Relaxed structures: K3ScTa2O9

The amount of W in K3ScTa2O9 was varied, by putting it in place of one Ta atom in cells of 45 and 30 atoms. In each cell the atoms and the lattice relaxed.

K3ScTa2O9 (P-3m1), relaxed in r2SCAN+D3(BJ)-ATM:
{"group": "P-3m1", "cell": {"a": 5.72, "c": 7.022}, "sites": [["K", "1a", 0, 0, 0], ["K", "2d", "1/3", "2/3", 0.3354], ["O", "3e", 0, 0.5, 0], ["O", "6i", 0.1714, 0.3428, 0.6752], ["Sc", "1b", 0, 0, 0.5], ["Ta", "2d", "1/3", "2/3", 0.8292]]}

K3ScTa2O9 (P-3m1), relaxed in HSE06:
{"group": "P-3m1", "cell": {"a": 5.729, "c": 7.035}, "sites": [["K", "1a", 0, 0, 0], ["K", "2d", "1/3", "2/3", 0.3351], ["O", "3e", 0, 0.5, 0], ["O", "6i", 0.1718, 0.3435, 0.6756], ["Sc", "1b", 0, 0, 0.5], ["Ta", "2d", "1/3", "2/3", 0.8286]]}

K3ScTa2O9 (P-3m1), relaxed in HSE12s:
{"group": "P-3m1", "cell": {"a": 5.706, "c": 7.007}, "sites": [["K", "1a", 0, 0, 0], ["K", "2d", "1/3", "2/3", 0.3355], ["O", "3e", 0, 0.5, 0], ["O", "6i", 0.1718, 0.3436, 0.6757], ["Sc", "1b", 0, 0, 0.5], ["Ta", "2d", "1/3", "2/3", 0.8292]]}

W substituting for Ta in K3ScTa2O9 (P-3m1), 16.7% W, relaxed in r2SCAN:
{"group": "R3", "cell": {"a": 9.901, "c": 21.051}, "sites": [["K", "3a", 0, 0, 0.222], ["K", "3a", 0, 0, 0.5551], ["K", "3a", 0, 0, 0.8886], ["K", "9b", 0.0002, 0.3335, 0.1116], ["K", "9b", 0.0004, 0.6667, 0.0001], ["O", "9b", 0.0001, 0.1616, 0.3341], ["O", "9b", 0.0001, 0.4957, 0.8917], ["O", "9b", 0.0003, 0.8378, 0.1083], ["O", "9b", 0.0007, 0.4946, 0.2249], ["O", "9b", 0.0012, 0.1681, 0.0002], ["O", "9b", 0.1573, 0.1573, 0.4394], ["O", "9b", 0.1625, 0.1622, 0.7751], ["O", "9b", 0.1629, 0.3342, 0.8919], ["O", "9b", 0.1666, 0.4986, 0.3335], ["Sc", "9b", 0.0016, 0.668, 0.8338], ["Ta", "3a", 0, 0, 0.0572], ["Ta", "3a", 0, 0, 0.7242], ["Ta", "9b", 0.0004, 0.3328, 0.6095], ["W", "3a", 0, 0, 0.3905]]}

W substituting for Ta in K3ScTa2O9 (P-3m1), 16.7% W, relaxed in PBEsol:
{"group": "R3", "cell": {"a": 9.876, "c": 21.0}, "sites": [["K", "3a", 0, 0, 0.2218], ["K", "3a", 0, 0, 0.5552], ["K", "3a", 0, 0, 0.8885], ["K", "9b", 0.0001, 0.3333, 0.7783], ["K", "9b", 0.0002, 0.6667, 0.6667], ["O", "9b", 0.0001, 0.1616, 0.0007], ["O", "9b", 0.0003, 0.4963, 0.5583], ["O", "9b", 0.0004, 0.8373, 0.7751], ["O", "9b", 0.0007, 0.4949, 0.8914], ["O", "9b", 0.0013, 0.1681, 0.6669], ["O", "9b", 0.1579, 0.1579, 0.1063], ["O", "9b", 0.163, 0.1626, 0.4419], ["O", "9b", 0.1636, 0.3343, 0.5584], ["O", "9b", 0.1666, 0.4985, 0.0002], ["Sc", "9b", 0.0013, 0.6677, 0.5004], ["Ta", "3a", 0, 0, 0.3908], ["Ta", "3a", 0, 0, 0.7238], ["Ta", "9b", 0.0002, 0.3329, 0.2763], ["W", "3a", 0, 0, 0.057]]}

W substituting for Ta in K3ScTa2O9 (P-3m1), 16.7% W, relaxed in r2SCAN+D3(BJ)-ATM:
{"group": "R3", "cell": {"a": 9.881, "c": 21.008}, "sites": [["K", "3a", 0, 0, 0.2219], ["K", "3a", 0, 0, 0.5551], ["K", "3a", 0, 0, 0.8885], ["K", "9b", 0.0002, 0.3334, 0.1117], ["K", "9b", 0.0003, 0.6667, 0], ["O", "9b", 0.0001, 0.1616, 0.3341], ["O", "9b", 0.0002, 0.4959, 0.8917], ["O", "9b", 0.0004, 0.8376, 0.1084], ["O", "9b", 0.0007, 0.4947, 0.2248], ["O", "9b", 0.0012, 0.1681, 0.0002], ["O", "9b", 0.1575, 0.1575, 0.4395], ["O", "9b", 0.1627, 0.1624, 0.7751], ["O", "9b", 0.1631, 0.3342, 0.8919], ["O", "9b", 0.1666, 0.4986, 0.3336], ["Sc", "9b", 0.0014, 0.6678, 0.8337], ["Ta", "3a", 0, 0, 0.0572], ["Ta", "3a", 0, 0, 0.7241], ["Ta", "9b", 0.0003, 0.3329, 0.6096], ["W", "3a", 0, 0, 0.3905]]}

W substituting for Ta in K3ScTa2O9 (P-3m1), 16.7% W, relaxed in HSE06:
{"group": "R3", "cell": {"a": 9.897, "c": 21.041}, "sites": [["K", "3a", 0, 0, 0.2216], ["K", "3a", 0, 0, 0.5554], ["K", "3a", 0, 0, 0.8891], ["K", "9b", 0.0008, 0.3341, 0.7782], ["K", "9b", 0.001, 0.6669, 0.6667], ["O", "9b", 0.0001, 0.8434, 0.1057], ["O", "9b", 0.0002, 0.8378, 0.4415], ["O", "9b", 0.0002, 0.1616, 0.0007], ["O", "9b", 0.0006, 0.4948, 0.8917], ["O", "9b", 0.0007, 0.1678, 0.6671], ["O", "9b", 0.1619, 0.3338, 0.5586], ["O", "9b", 0.1622, 0.3335, 0.8917], ["O", "9b", 0.1623, 0.162, 0.7752], ["O", "9b", 0.1666, 0.499, 0], ["Sc", "9b", 0.0001, 0.6654, 0.1672], ["Ta", "3a", 0, 0, 0.3911], ["Ta", "3a", 0, 0, 0.7241], ["Ta", "9b", 0.0003, 0.3329, 0.2761], ["W", "3a", 0, 0, 0.0573]]}

W substituting for Ta in K3ScTa2O9 (P-3m1), 25% W, relaxed in r2SCAN:
30
Lattice="5.707 0 0 -2.8535 4.9424 0 0 0 14.0191" pbc="T T T"
K 0 0 0.002
O 2.854 0.001 0.013
O 1.428 2.471 0.013
O 4.279 2.471 0.013
Ta 2.854 1.647 1.206
O 1.465 0.846 2.307
O 4.242 0.846 2.307
K 0 3.295 2.348
O 2.854 3.25 2.307
Sc 0 0 3.485
K 2.854 1.647 4.669
O 0 1.733 4.774
O -1.353 4.076 4.774
O 1.353 4.076 4.774
W 0 3.295 5.795
K 0 0 7.006
O -1.393 2.491 6.973
O 1.393 2.491 6.973
O 0 4.903 6.973
Ta 2.854 1.647 8.208
O 1.469 0.848 9.257
O 4.238 0.848 9.257
O 2.854 3.246 9.257
K 0 3.295 9.343
Sc 0 0 10.505
K 2.854 1.647 11.667
O 0 1.693 11.738
O -1.388 4.096 11.738
O 1.388 4.096 11.738
Ta 0 3.295 12.822

W substituting for Ta in K3ScTa2O9 (P-3m1), 25% W, relaxed in PBEsol:
30
Lattice="5.6924 0 0 -2.8462 4.9298 0 0 0 13.985" pbc="T T T"
K 0 0 0.002
O 2.846 0.001 0.013
O 1.424 2.465 0.013
O 4.269 2.465 0.013
Ta 2.846 1.643 1.202
O 1.458 0.842 2.305
O 4.234 0.842 2.305
O 2.846 3.246 2.305
K 0 3.287 2.342
Sc 0 0 3.48
K 2.846 1.643 4.656
O 0 1.722 4.759
O -1.355 4.069 4.759
O 1.355 4.069 4.759
W 0 3.287 5.785
K 0 0 6.99
O -1.391 2.484 6.957
O 1.391 2.484 6.957
O 0 4.892 6.957
Ta 2.846 1.643 8.185
O 1.461 0.843 9.237
O 4.232 0.843 9.237
O 2.846 3.243 9.237
K 0 3.287 9.322
Sc 0 0 10.479
K 2.846 1.643 11.637
O 0 1.684 11.707
O -1.388 4.088 11.707
O 1.388 4.088 11.707
Ta 0 3.287 12.791

W substituting for Ta in K3ScTa2O9 (P-3m1), 25% W, relaxed in r2SCAN+D3(BJ)-ATM:
30
Lattice="5.695 0 0 -2.8475 4.932 0 0 0 13.9907" pbc="T T T"
K 0 0 0.002
O 2.848 0.001 0.013
O 1.424 2.466 0.013
O 4.271 2.466 0.013
Ta 2.848 1.644 1.204
O 1.461 0.844 2.304
O 4.234 0.844 2.304
O 2.848 3.245 2.304
K 0 3.288 2.344
Sc 0 0 3.481
K 2.848 1.644 4.659
O 0 1.727 4.763
O -1.352 4.069 4.763
O 1.352 4.069 4.763
W 0 3.288 5.784
K 0 0 6.992
O -1.39 2.485 6.959
O 1.39 2.485 6.959
O 0 4.894 6.959
Ta 2.848 1.644 8.19
O 1.464 0.845 9.239
O 4.231 0.845 9.239
O 2.848 3.241 9.239
K 0 3.288 9.326
Sc 0 0 10.483
K 2.848 1.644 11.642
O 0 1.688 11.713
O -1.386 4.088 11.713
O 1.386 4.088 11.713
Ta 0 3.288 12.797

W substituting for Ta in K3ScTa2O9 (P-3m1), 25% W, relaxed in HSE06:
30
Lattice="5.7043 0 0 -2.8522 4.9401 0 0 0 14.0122" pbc="T T T"
K 0 0 0.004
O 2.852 0.001 0.01
O 1.427 2.469 0.01
O 4.277 2.469 0.01
Ta 2.852 1.647 1.218
O 1.465 0.846 2.303
O 4.239 0.846 2.303
O 2.852 3.248 2.303
K 0 3.293 2.347
Sc 0 0 3.48
K 2.852 1.647 4.672
O 0 1.738 4.779
O -1.347 4.071 4.779
O 1.347 4.071 4.779
W 0 3.293 5.785
K 0 0 7.001
O -1.391 2.49 6.973
O 1.391 2.49 6.973
O 0 4.899 6.973
Ta 2.852 1.647 8.197
O 1.471 0.85 9.253
O 4.233 0.85 9.253
O 2.852 3.241 9.253
K 0 3.293 9.33
Sc 0 0 10.494
K 2.852 1.647 11.659
O 0 1.694 11.733
O -1.385 4.093 11.733
O 1.385 4.093 11.733
Ta 0 3.293 12.818

W substituting for Ta in K3ScTa2O9 (P-3m1), 25% W, relaxed in HSE12s:
30
Lattice="5.6802 0 0 -2.8401 4.9192 0 0 0 13.9559" pbc="T T T"
K 0 0 0.005
O 2.84 0.001 0.011
O 1.421 2.459 0.011
O 4.259 2.459 0.011
Ta 2.84 1.64 1.21
O 1.459 0.843 2.295
O 4.221 0.843 2.295
O 2.84 3.234 2.295
K 0 3.279 2.339
Sc 0 0 3.473
K 2.84 1.64 4.65
O 0 1.731 4.761
O -1.341 4.054 4.761
O 1.341 4.054 4.761
W 0 3.279 5.764
O -1.384 2.48 6.942
O 1.384 2.48 6.942
O 0 4.877 6.942
K 0 0 6.975
Ta 2.84 1.64 8.161
O 1.465 0.846 9.214
O 4.215 0.846 9.214
O 2.84 3.228 9.214
K 0 3.279 9.296
Sc 0 0 10.451
K 2.84 1.64 11.609
O 0 1.687 11.686
O -1.379 4.076 11.686
O 1.379 4.076 11.686
Ta 0 3.279 12.768
